Relaxed structures: Ca2Ti2O5

In Ca2Ti2O5, every Ti atom was replaced by Cr, Co or Ni. Each began in the structure of Ca2Ti2O5, and the atoms and the lattice relaxed within its symmetry.

Ca2Ti2O5 (P4/mmm), unstable to distortion according to a learned potential, relaxed in LDA (Quantum ESPRESSO):
{"group": "P4/mmm", "cell": {"a": 3.834, "c": 7.062}, "sites": [["Ca", "1a", 0, 0, 0], ["Ca", "1b", 0, 0, 0.5], ["O", "1c", 0.5, 0.5, 0], ["O", "4i", 0, 0.5, 0.2829], ["Ti", "2h", 0.5, 0.5, 0.2687]]}

Ca2Cr2O5 (P4/mmm), spin-polarized, not the ground state, unstable to distortion according to a learned potential, relaxed in PBEsol (our DFT code):
{"group": "P4/mmm", "cell": {"a": 3.781, "c": 7.182}, "sites": [["Ca", "1a", 0, 0, 0], ["Ca", "1b", 0, 0, 0.5], ["Cr", "2h", 0.5, 0.5, 0.2609], ["O", "1c", 0.5, 0.5, 0], ["O", "4i", 0, 0.5, 0.2888]]}

Ca2Cr2O5 (P4/mmm), spin-polarized, not the ground state, unstable to distortion according to a learned potential, relaxed in HSE06 (our DFT code):
{"group": "P4/mmm", "cell": {"a": 3.823, "c": 7.329}, "sites": [["Ca", "1a", 0, 0, 0], ["Ca", "1b", 0, 0, 0.5], ["Cr", "2h", 0.5, 0.5, 0.2522], ["O", "1c", 0.5, 0.5, 0], ["O", "4i", 0, 0.5, 0.2904]]}

Ca2Co2O5 (P4/mmm), spin-polarized, not the ground state, unstable to distortion according to a learned potential, relaxed in r2SCAN (VASP) (doubtful):
{"group": "P4/mmm", "cell": {"a": 3.729, "c": 7.394}, "sites": [["Ca", "1a", 0, 0, 0], ["Ca", "1b", 0, 0, 0.5], ["Co", "2h", 0.5, 0.5, 0.2605], ["O", "1c", 0.5, 0.5, 0], ["O", "4i", 0, 0.5, 0.2913]]}

Ca2Co2O5 (P4/mmm), spin-polarized, not the ground state, unstable to distortion according to a learned potential, relaxed in PBEsol (our DFT code) (doubtful):
{"group": "P4/mmm", "cell": {"a": 3.667, "c": 7.23}, "sites": [["Ca", "1a", 0, 0, 0], ["Ca", "1b", 0, 0, 0.5], ["Co", "2h", 0.5, 0.5, 0.2605], ["O", "1c", 0.5, 0.5, 0], ["O", "4i", 0, 0.5, 0.2875]]}

Ca2Co2O5 (P4/mmm), spin-polarized, not the ground state, unstable to distortion according to a learned potential, relaxed in HSE06 (our DFT code) (doubtful):
{"group": "P4/mmm", "cell": {"a": 3.753, "c": 7.287}, "sites": [["Ca", "1a", 0, 0, 0], ["Ca", "1b", 0, 0, 0.5], ["Co", "2h", 0.5, 0.5, 0.2597], ["O", "1c", 0.5, 0.5, 0], ["O", "4i", 0, 0.5, 0.2871]]}

Ca2Ni2O5 (P4/mmm), unstable to distortion according to a learned potential, relaxed in PBEsol (our DFT code):
{"group": "P4/mmm", "cell": {"a": 3.651, "c": 7.406}, "sites": [["Ca", "1a", 0, 0, 0], ["Ca", "1b", 0, 0, 0.5], ["Ni", "2h", 0.5, 0.5, 0.2525], ["O", "1c", 0.5, 0.5, 0], ["O", "4i", 0, 0.5, 0.293]]}

Ca2Ni2O5 (P4/mmm), unstable to distortion according to a learned potential, relaxed in LDA (Quantum ESPRESSO):
{"group": "P4/mmm", "cell": {"a": 3.617, "c": 7.28}, "sites": [["Ca", "1a", 0, 0, 0], ["Ca", "1b", 0, 0, 0.5], ["Ni", "2h", 0.5, 0.5, 0.2542], ["O", "1c", 0.5, 0.5, 0], ["O", "4i", 0, 0.5, 0.2925]]}

Ca2Ni2O5 (P4/mmm), unstable to distortion according to a learned potential, relaxed in HSE06 (our DFT code):
{"group": "P4/mmm", "cell": {"a": 3.665, "c": 7.328}, "sites": [["Ca", "1a", 0, 0, 0], ["Ca", "1b", 0, 0, 0.5], ["Ni", "2h", 0.5, 0.5, 0.2562], ["O", "1c", 0.5, 0.5, 0], ["O", "4i", 0, 0.5, 0.2871]]}

Ca2Cr2O5 (P4/mmm), held on the lattice of Ca2Ti2O5, spin-polarized, relaxed in r2SCAN (our DFT code):
{"group": "P4/mmm", "cell": {"a": 3.874, "c": 7.25}, "sites": [["Ca", "1a", 0, 0, 0], ["Ca", "1b", 0, 0, 0.5], ["Cr", "2h", 0.5, 0.5, 0.255], ["O", "1c", 0.5, 0.5, 0], ["O", "4i", 0, 0.5, 0.2889]]}

Ca2Cr2O5 (P4/mmm), held on the lattice of Ca2Ti2O5, spin-polarized, relaxed in PBEsol (our DFT code):
{"group": "P4/mmm", "cell": {"a": 3.863, "c": 7.172}, "sites": [["Ca", "1a", 0, 0, 0], ["Ca", "1b", 0, 0, 0.5], ["Cr", "2h", 0.5, 0.5, 0.2599], ["O", "1c", 0.5, 0.5, 0], ["O", "4i", 0, 0.5, 0.2877]]}

Ca2Cr2O5 (P4/mmm), held on the lattice of Ca2Ti2O5, spin-polarized, relaxed in HSE06 (our DFT code):
{"group": "P4/mmm", "cell": {"a": 3.856, "c": 7.292}, "sites": [["Ca", "1a", 0, 0, 0], ["Ca", "1b", 0, 0, 0.5], ["Cr", "2h", 0.5, 0.5, 0.2527], ["O", "1c", 0.5, 0.5, 0], ["O", "4i", 0, 0.5, 0.2896]]}
